Trigonal Sc2Ti3N4 from first principles

This crystal was modelled from Sc2Zr3N4 (P-3m1) by replacing Zr by Ti.

Method
r2SCAN: meta-GGA DFT (VASP), gave the structure
PBEsol: plane-wave DFT (VASP), relaxed for itself
SevenNet-0: machine-learned potential, relaxed for itself
LDA: plane-wave DFT (GPAW), relaxed for itself

Computing times, on virtual CPUs of a shared Intel Xeon server
Method | k-points | One run
r2SCAN (VASP) | 11×11×2 | not given
PBEsol (VASP) | 11×11×2 | not given
LDA (GPAW) | 11×11×2 | 4.8 min on 2 CPUs
SevenNet-0 | n/a | under 1 s on 1 CPU
One run is the wall time to compute the 9-atom cell from scratch, at fixed geometry with those k-points, plus any analysis of its bands, orbitals and charges, which differs between methods.

Optical values are for the mean permittivity over polarisations, from direct transitions, broadened by 0.1 eV or more, and lack excitons, local fields and phonons. They have a k-mesh of their own (16×16×4), which can leave them a few per cent off. Free electrons have Gaussian fillings of 0.2 eV here, and an assumed damping of 0.1 eV. In tests on known metals, the reflectance of orange or red light was typically 5 points off, but up to 30 in coloured ones such as copper and gold. In tests on known crystals, the index and extinction at 193 nm were typically 0.1 off, and at times 0.6.

Properties
Formation energy (eV/atom): r2SCAN gives −1.894, PBEsol gives −1.836, SevenNet-0 gives −1.704, LDA gives −2.026
Volume per atom (Å³): r2SCAN gives 11.28, PBEsol gives 11.01, SevenNet-0 gives 11.41, LDA gives 10.70
Reflectance at 589 nm (%): r2SCAN gives 32.9, PBEsol gives 33.2
Refractive index at 589 nm: r2SCAN gives 2.14, PBEsol gives 2.08
Extinction coefficient at 193 nm: r2SCAN gives 1.65, PBEsol gives 1.74
Bulk modulus (GPa): SevenNet-0 gives 148

It has no band gap in r2SCAN, and the states at the Fermi level are mainly Ti d.

Stability
At 0 K, SevenNet-0 finds no imaginary vibration in a supercell of 36 atoms.

Structure
The crystal is trigonal (P-3m1). Its primitive cell in POSCAR format:
Sc2Ti3N4
1.0
3.0699 0 0
-1.535 2.6586 0
0 0 12.4381
N Sc Ti
4 2 3
Direct
0 0 0.3126
0 0 0.6874
0.3333 0.6667 0.9049
0.6667 0.3333 0.0951
0.3333 0.6667 0.2041
0.6667 0.3333 0.7959
0 0 0
0.3333 0.6667 0.5965
0.6667 0.3333 0.4035